Relaxed structures from a DFT study of In2O3 (Ia-3) with Tl on 6.25% of the In sites (1.9×10²¹ cm⁻³); periodic array of neutral dopants, site beside 6 O, at the undoped r2SCAN lattice

They can include metastable forms, forms that only their symmetry keeps from distorting, and reference structures, such as a clean host or a free molecule. Many lattices were held, and may come from another functional.

A doped cell (In15TlO24), relaxed in r2SCAN on the undoped crystal's lattice:
{"group": "C2", "cell": {"a": 14.364, "b": 10.157, "c": 10.157, "beta": 135.0}, "sites": [["In", "2a", 0, 0.4656, 0], ["In", "2b", 0, 0.0338, 0.5], ["In", "2b", 0, 0.5338, 0.5], ["In", "4c", 0.0332, 0.2514, 0.7819], ["In", "4c", 0.035, 0.749, 0.2855], ["In", "4c", 0.2483, 0.7517, 0.749], ["In", "4c", 0.2485, 0.501, 0.9657], ["In", "4c", 0.2492, 0.4999, 0.4644], ["In", "4c", 0.2494, 0.2488, 0.7499], ["O", "4c", 0.1095, 0.8823, 0.5146], ["O", "4c", 0.1095, 0.3822, 0.7047], ["O", "4c", 0.1096, 0.6173, 0.2045], ["O", "4c", 0.1138, 0.1221, 0.015], ["O", "4c", 0.1164, 0.6543, 0.7561], ["O", "4c", 0.1177, 0.1537, 0.4772], ["O", "4c", 0.1179, 0.3448, 0.2574], ["O", "4c", 0.1212, 0.8435, 0.9762], ["O", "4c", 0.1541, 0.3914, 0.022], ["O", "4c", 0.1543, 0.1097, 0.7858], ["O", "4c", 0.1557, 0.6095, 0.5241], ["O", "4c", 0.1601, 0.8843, 0.2959], ["Tl", "2a", 0, 0.9676, 0]]}

A doped cell (In15TlO24), relaxed in r2SCAN on the undoped crystal's lattice:
{"group": "R-3", "cell": {"a": 14.364, "c": 8.796}, "sites": [["In", "9e", 0, 0.5, 0], ["In", "18f", 0.0102, 0.7704, 0.0237], ["In", "18f", 0.0723, 0.1783, 0.6427], ["O", "18f", 0.0009, 0.7278, 0.2656], ["O", "18f", 0.0089, 0.4823, 0.7562], ["O", "18f", 0.0636, 0.1632, 0.3905], ["O", "18f", 0.0755, 0.9144, 0.8811], ["Tl", "3a", 0, 0, 0]]}
